Relaxed structures: Ba4Bi3

In Ba4Bi3, every Bi atom was replaced by As or Sb. Each began in the structure of Ba4Bi3, and the atoms and the lattice relaxed within its symmetry.

Ba4Bi3 (I-43d), relaxed in PBEsol (VASP):
{"group": "I-43d", "cell": {"a": 10.529}, "sites": [["Ba", "16c", 0.0731, 0.0731, 0.0731], ["Bi", "12a", 0, 0.25, 0.375]]}

Ba4As3 (I-43d), relaxed in PBEsol (VASP):
{"group": "I-43d", "cell": {"a": 9.87}, "sites": [["As", "12a", 0, 0.25, 0.375], ["Ba", "16c", 0.0704, 0.0704, 0.0704]]}

Ba4Sb3 (I-43d), held on the lattice of Ba4Bi3, relaxed in PBEsol (VASP):
{"group": "I-43d", "cell": {"a": 10.529}, "sites": [["Ba", "16c", 0.0716, 0.0716, 0.0716], ["Sb", "12a", 0, 0.25, 0.375]]}
